Relaxed structures: Au

Films of Au with (001) faces were cut to different thicknesses. Each has the bulk's composition, and bare surfaces. The in-plane lattice was held at the bulk's, and all atoms relaxed.

The (001) surface of Au (I4/mmm), 5.7 Å film, relaxed in PBEsol (GPAW) (doubtful):
4
Lattice="3.4722 0 0 0 3.4722 0 0 0 17.3102" pbc="T T F"
Au 1.736 1.736 6.593
Au 0 0 7.84
Au 1.736 1.736 9.47
Au 0 0 10.717

The (001) surface of Au (I4/mmm), 7.2 Å film, relaxed in PBEsol (GPAW) (doubtful):
5
Lattice="3.4722 0 0 0 3.4722 0 0 0 18.7469" pbc="T T F"
Au 1.736 1.736 6.557
Au 0 0 7.879
Au 1.736 1.736 9.373
Au 0 0 10.868
Au 1.736 1.736 12.19

The (001) surface of Au (I4/mmm), 8.6 Å film, relaxed in PBEsol (GPAW) (doubtful):
6
Lattice="3.4722 0 0 0 3.4722 0 0 0 20.1836" pbc="T T F"
Au 1.736 1.736 6.57
Au 0 0 7.854
Au 1.736 1.736 9.398
Au 0 0 10.786
Au 1.736 1.736 12.33
Au 0 0 13.613

The (001) surface of Au (I4/mmm), 10.1 Å film, relaxed in PBEsol (GPAW) (doubtful):
7
Lattice="3.4722 0 0 0 3.4722 0 0 0 21.6203" pbc="T T F"
Au 1.736 1.736 6.557
Au 0 0 7.856
Au 1.736 1.736 9.377
Au 0 0 10.81
Au 1.736 1.736 12.243
Au 0 0 13.765
Au 1.736 1.736 15.064
